Computed properties of RuNb2N3 (P-3m1)

RuNb2N3 was modelled from TaNb2N3 (P-3m1; itself made from NbN by substitution) by replacing Ta by Ru.

Method
We optimised the atoms and lattice with plane-wave r2SCAN in VASP, keeping the symmetry. For comparison we relaxed it with PBE (Quantum ESPRESSO) and the machine-learned potential MACE-MPA-0.

Computing times, on virtual CPUs of a shared server
Method | k-points | One run
r2SCAN (VASP) | 14×14×5 | not given
r2SCAN (GPAW) | 14×14×5 | 4.7 min on 8 CPUs
PBE (Quantum ESPRESSO) | 14×14×5 | not given
TPSS (VASP) | 14×14×5 | not given
MACE-MPA-0 | n/a | under 1 s on 1 CPU
One run is the wall time to compute the 6-atom cell from scratch, at fixed geometry with those k-points, plus any analysis of its bands, orbitals and charges, which differs between methods.

A machine-learned potential finds that this structure, once disturbed, distorts and gains at least 53 meV per atom. The density of states is a broadened average over interpolated bands, and can be 20% or more from the value at the Fermi level itself.

Structure
data_RuNb2N3
_symmetry_space_group_name_H-M 'P-3m1'
_symmetry_Int_Tables_number 164
_cell_length_a 3.19
_cell_length_b 3.19
_cell_length_c 7.049
_cell_angle_alpha 90
_cell_angle_beta 90
_cell_angle_gamma 120
loop_
_atom_site_label
_atom_site_fract_x
_atom_site_fract_y
_atom_site_fract_z
N1 0.3333 0.6667 0.1547
N2 0 0 0.5
Nb1 0.6667 0.3333 0.3303
Ru1 0 0 0

Stability
At 0 K, MACE-MPA-0 finds it unstable, with imaginary vibration at the zone centre (down to 205i cm⁻¹).

Properties
Method | Formation energy (eV/atom) | Volume per atom (Å³) | Density of states at E_F (states/eV per atom)
r2SCAN | −0.618 | 10.36 | 0.34
PBE | −0.450 | 10.44 | 0.37
MACE-MPA-0 | −0.428 | 10.57 | n/a

It has no band gap in r2SCAN, and the states at the Fermi level are mainly Nb d and Ru d.